Trigonal Sb5Sn from first principles

This crystal was built from Au5Sn (R32) by replacing Au by Sb.

Method
We optimised the atoms and lattice with plane-wave PBEsol in VASP, keeping the symmetry.

Computing times, on virtual CPUs of a shared server
Method | k-points | One run
PBEsol (VASP) | 9×9×9 | 3.8 min on 1 CPU
r2SCAN (VASP) | 9×9×9 | 6.4 min on 4 CPUs
One run is the wall time to compute the 6-atom cell from scratch, at fixed geometry with those k-points, plus any analysis of its bands, orbitals and charges, which differs between methods.

A machine-learned potential finds that this structure, once disturbed, distorts and gains at least 193 meV per atom. The density of states is a broadened average over interpolated bands, and can be 20% or more from the value at the Fermi level itself.

Structure
The crystal is trigonal (R32). Its primitive cell in fractional coordinates:
a, b, c = 6.364, 6.364, 6.364 Å; α, β, γ = 54.55°, 54.55°, 54.55°
Sn 0 0 0
Sb 0.6807 0.6807 0.6807
Sb 0.5 0.1922 0.8078
Sb 0.8078 0.5 0.1922
Sb 0.1922 0.8078 0.5
Sb 0.3193 0.3193 0.3193

Properties
Formation energy (eV/atom): PBEsol gives 0.162
Volume per atom (Å³): PBEsol gives 26.51
Density of states at E_F (states/eV per atom): PBEsol gives 0.55

It has no band gap in PBEsol, and the states at the Fermi level are mainly Sb p. The machine-learned potential MACE-MPA-0 has no result, as it relaxes the crystal to another structure.

Stability
At 0 K, local-orbital LDA in the program SIESTA finds it unstable, with imaginary vibration at the zone centre (down to 31i cm⁻¹). In PBEsol it is unstable against its elements.